Crystal record: BeScZr2Si2 (P-6m2)

BeScZr2Si2 was modelled from BeScHf2Si2 (P-6m2; itself made from ZrBeSi by substitution) by replacing Hf by Zr.

How was it computed?
Structure relaxed by PBE in the program VASP. Relaxed separately: the machine-learned potential PET-OMat-S.

Computing times, on virtual CPUs of a shared server
Method | k-points | One run
PBE (VASP) | 11×11×6 | 2.6 min on 1 CPU
PET-OMat-S | n/a | under 1 s on 1 CPU
One run is the wall time to compute the 6-atom cell from scratch, at fixed geometry with those k-points, plus any analysis of its bands, orbitals and charges, which differs between methods.

A machine-learned potential finds that this structure, once disturbed, distorts and gains at least 313 meV per atom. The density of states is a broadened average over interpolated bands, and can be 20% or more from the value at the Fermi level itself.

Where are the atoms?
The crystal is hexagonal (P-6m2). Its primitive cell in extended XYZ format, in Å:
6
Lattice="4.3122 0 0 -2.1561 3.7345 0 0 0 6.4739" pbc="T T T"
Be 2.156 1.245 3.237
Si 2.156 1.245 0
Si 0 2.49 3.237
Sc 0 2.49 0
Zr 0 0 1.733
Zr 0 0 4.74

What does the calculation predict?
Method | Formation energy (eV/atom) | Volume per atom (Å³) | Density of states at E_F (states/eV per atom)
PBE | −0.260 | 17.38 | 0.80
PET-OMat-S | −0.270 | 17.36 | n/a

It has no band gap in PBE, and the states at the Fermi level are mainly Zr d and Sc d.

What is known of its stability?
At 0 K, PET-OMat-S finds it unstable, with imaginary vibration at the zone centre (down to 124i cm⁻¹).